Relaxed structures: Ti2Co3Al2

In Ti2Co3Al2, every Al atom was replaced by Mg, Cu or Ag. Each began in the structure of Ti2Co3Al2, and the atoms and the lattice relaxed within its symmetry.

Ti2Co3Al2 (R3m), spin-polarized, relaxed in PBEsol:
{"group": "R3m", "cell": {"a": 2.764, "c": 41.384}, "sites": [["Al", "3a", 0, 0, 0.4275], ["Al", "3a", 0, 0, 0.8516], ["Co", "3a", 0, 0, 0.1397], ["Co", "3a", 0, 0, 0.2893], ["Co", "3a", 0, 0, 0.714], ["Ti", "3a", 0, 0, 0.0022], ["Ti", "3a", 0, 0, 0.5757]]}

Ti2Co3Mg2 (R3m), spin-polarized, unstable to distortion according to a learned potential, relaxed in PBEsol:
{"group": "R3m", "cell": {"a": 2.841, "c": 43.019}, "sites": [["Co", "3a", 0, 0, 0.2918], ["Co", "3a", 0, 0, 0.7102], ["Co", "3a", 0, 0, 0.8601], ["Mg", "3a", 0, 0, 0.1456], ["Mg", "3a", 0, 0, 0.5751], ["Ti", "3a", 0, 0, 0.4183], ["Ti", "3a", 0, 0, 0.9989]]}

Ti2Co3Cu2 (R3m), spin-polarized, unstable to distortion according to a learned potential, relaxed in PBEsol:
{"group": "R3m", "cell": {"a": 2.591, "c": 43.448}, "sites": [["Co", "3a", 0, 0, 0.1406], ["Co", "3a", 0, 0, 0.2879], ["Co", "3a", 0, 0, 0.7149], ["Cu", "3a", 0, 0, 0.428], ["Cu", "3a", 0, 0, 0.8539], ["Ti", "3a", 0, 0, 0.002], ["Ti", "3a", 0, 0, 0.5727]]}

Ti2Co3Ag2 (R3m), spin-polarized, unstable to distortion according to a learned potential, relaxed in PBEsol:
{"group": "R3m", "cell": {"a": 2.763, "c": 43.836}, "sites": [["Ag", "3a", 0, 0, 0.1424], ["Ag", "3a", 0, 0, 0.5749], ["Co", "3a", 0, 0, 0.2924], ["Co", "3a", 0, 0, 0.7106], ["Co", "3a", 0, 0, 0.859], ["Ti", "3a", 0, 0, 0.4208], ["Ti", "3a", 0, 0, 0.9998]]}

Ti2Co3Mg2 (R3m), held on the lattice of Ti2Co3Al2, spin-polarized, relaxed in r2SCAN:
{"group": "R3m", "cell": {"a": 2.771, "c": 42.59}, "sites": [["Co", "3a", 0, 0, 0.2894], ["Co", "3a", 0, 0, 0.71], ["Co", "3a", 0, 0, 0.8603], ["Mg", "3a", 0, 0, 0.1461], ["Mg", "3a", 0, 0, 0.5745], ["Ti", "3a", 0, 0, 0.4212], ["Ti", "3a", 0, 0, 0.9985]]}

Ti2Co3Mg2 (R3m), held on the lattice of Ti2Co3Al2, spin-polarized, relaxed in PBEsol:
{"group": "R3m", "cell": {"a": 2.764, "c": 41.383}, "sites": [["Co", "3a", 0, 0, 0.1399], ["Co", "3a", 0, 0, 0.2898], ["Co", "3a", 0, 0, 0.7098], ["Mg", "3a", 0, 0, 0.4255], ["Mg", "3a", 0, 0, 0.8539], ["Ti", "3a", 0, 0, 0.0014], ["Ti", "3a", 0, 0, 0.5797]]}
